Trigonal TaZrS3Te from first principles

TaZrS3Te was built from TaMoS3Te (P3m1; itself made from MoS2 by substitution) by replacing Mo by Zr.

Method
The DFT code relaxed the cell in PBE+D3(BJ), with the DFT code's soft PAW datasets, plane waves to 420 eV, Gaussian smearing of 0.1 eV. A copy was also relaxed with r2SCAN+D3(BJ)-ATM.

Computing times, on virtual CPUs of a shared Intel Xeon (Granite Rapids) server
Method | k-points | One run
PBE+D3(BJ) | 12×12×3 | 57 s on 1 CPU
r2SCAN+D3(BJ)-ATM | 12×12×3 | 49 s on 1 CPU
One run is the wall time to compute the 6-atom cell from scratch, at fixed geometry with those k-points, plus any analysis of its bands, orbitals and charges, which differs between methods.

The density of states is a broadened average over interpolated bands, and can be 20% or more from the value at the Fermi level itself. The formation energy's elemental references include the S8 molecule.

Structure
The crystal is trigonal, P3m1 (No. 156), with a = 3.417 Å, c = 12.602 Å. Its sites are S 1c (2/3, 1/3, 0.6392), 1c (2/3, 1/3, 0.8814), 1b (1/3, 2/3, 0.1004); Zr 1c (2/3, 1/3, 0.2210); Te 1b (1/3, 2/3, 0.3968); Ta 1b (1/3, 2/3, 0.7612).

Properties
Property | PBE+D3(BJ) | r2SCAN+D3(BJ)-ATM
Formation energy (eV/atom) | −1.113 | −1.209
Volume per atom (Å³) | 21.23 | 22.61
Density of states at E_F (states/eV per atom) | 0.81 | 0.66

It has no band gap in PBE+D3(BJ), and the states at the Fermi level are mainly Ta d and Zr d.